Monoclinic Mg4ZnCd3Te8 from first principles

Mg4ZnCd3Te8 was built from MgZnTe2 (I-42d) by replacing 75% of the Zn by Cd in an ordered pattern.

The geometry is from HSE06 (VASP, 450 eV cutoff) under symmetry constraints. Values from r2SCAN (VASP) and the machine-learned potential PET-OMat-S+D3(BJ) follow a separate relaxation.

Computing times, on virtual CPUs of a shared Intel Xeon server
Method | k-points | One run
HSE06 (VASP) | 2×2×2 | 5.3 min on 8 CPUs
r2SCAN (VASP) | 4×4×3 | 3.6 min on 8 CPUs
SCAN+rVV10 (VASP) | 4×4×3 | 8.3 min on 4 CPUs
r2SCAN+D3(BJ) (VASP) | 4×4×3 | 7.8 min on 4 CPUs
M05 (VASP) | 2×2×2 | 5.1 min on 8 CPUs
PET-OMat-S+D3(BJ) | n/a | under 1 s on 1 CPU
One run is the wall time to compute the 16-atom cell from scratch, at fixed geometry with those k-points, plus any analysis of its bands, orbitals and charges, which differs between methods. Semilocal runs correct the energies, forces and stresses of HSE06 (VASP) for a coarse k-mesh, and a single run's time leaves them out.

Spin-orbit coupling is left out of the properties listed below, though the crystal holds Te. The HSE06 k-mesh is coarse, which can put its gap about 0.05 eV off.

Monoclinic, C2 (No. 5), with a = 9.127 Å, b = 12.926 Å, c = 9.128 Å, β = 90.0°
Mg 4c (0.249, 0.2501, 0.254), 2a (0, 0.0004, 0), 2b (0, 0.4992, 1/2)
Cd 4c (0.249, 0.2500, 0.745), 2a (0, 0.4993, 0)
Zn 2b (0, 0.0010, 1/2)
Te 4c (0.496, 0.1248, 0.254), 4c (0.003, 0.1203, 0.258), 4c (0.258, 0.3820, 0.497), 4c (0.253, 0.3729, 0.003)

Property | Method and value
Band gap (eV) | HSE06 gives 2.43, r2SCAN gives 2.15
Formation energy (eV/atom) | HSE06 gives −0.807, r2SCAN gives −0.803, PET-OMat-S+D3(BJ) gives −0.578
Volume per atom (Å³) | HSE06 gives 33.65, r2SCAN gives 33.59, PET-OMat-S+D3(BJ) gives 32.99
Bulk modulus (GPa) | PET-OMat-S+D3(BJ) gives 39

In HSE06 the gap is direct in this ordered cell; the valence edge is mainly Te p; the conduction edge is mainly Te s and Cd s. M05 typically makes a semiconductor's gap 0.8 eV too wide. The hybrid M05 in the program VASP disagrees on the band gap, giving 3.52 eV. PBEsol in the program VASP disagrees on the band gap, giving 1.54 eV.

At 0 K, PET-OMat-S+D3(BJ) finds no imaginary vibration in a supercell of 64 atoms. Its HSE06 energy of mixing from MgZnTe2 and MgCdTe2 in the I-42d structure is +3 meV/atom.